Computed properties of PbGe3S2Se2 (Imm2)

This crystal was built from SnGe3S2Se2 (Imm2; itself made from GeSe by substitution) by replacing Sn by Pb.

How was it computed?
We optimised the atoms and lattice with plane-wave rev-vdW-DF2 in VASP, keeping the symmetry. We then ran the hybrid HSE06@PBE (GPAW) on the result.

Computing times, on virtual CPUs of a shared server
Method | k-points | One run
rev-vdW-DF2 (VASP) | 9×9×9 | not given
GLLB-SC (GPAW) | 9×9×9 | 21 min on 2 CPUs
HSE06@PBE (GPAW) | 5×5×5 | 6.3 min on 8 CPUs
One run is the wall time to compute the 8-atom cell from scratch, at fixed geometry with those k-points, plus any analysis of its bands, orbitals and charges, which differs between methods.

A machine-learned potential finds that this structure, once disturbed, distorts and gains at least 23 meV per atom. Spin-orbit coupling is left out of the properties listed below, though the crystal holds Pb. The formation energy's elemental references include the S8 molecule.

What does the calculation predict?
Method | Band gap (eV) | Formation energy (eV/atom) | Volume per atom (Å³)
rev-vdW-DF2 | 0.34 | −0.339 | 23.52
HSE06@PBE | 0.60 | n/a | n/a

In rev-vdW-DF2 the gap is direct; the valence edge is mainly Ge s, Se p and S p.

What is known of its stability?
The polar vibrations of monochalcogenides of Ge, Sn or Pb are sensitive to the pseudopotential, the basis and, with a narrow gap or none, the k-mesh. Under one functional, two programs can differ on them by tens of cm⁻¹, and even on whether the cell is stable, so a difference between methods needn't come from the functional. At 0 K, local-orbital optB88-vdW in the program CP2K finds it unstable, with imaginary vibration at the zone centre (down to 130i cm⁻¹).

Where are the atoms?
{"space_group": "Imm2 (No. 44)", "abc_angstrom": [5.677, 5.718, 11.594], "angles": [90, 90, 90], "sites": [["S", "2a", 0, 0, 0.2713], ["S", "2b", 0, 0.5, 0.4878], ["Ge", "2a", 0, 0, 0.9911], ["Ge", "2a", 0, 0, 0.4805], ["Ge", "2b", 0, 0.5, 0.254], ["Se", "2a", 0, 0, 0.77], ["Se", "2b", 0, 0.5, 0.0149], ["Pb", "2b", 0.5, 0, 0.2304]]}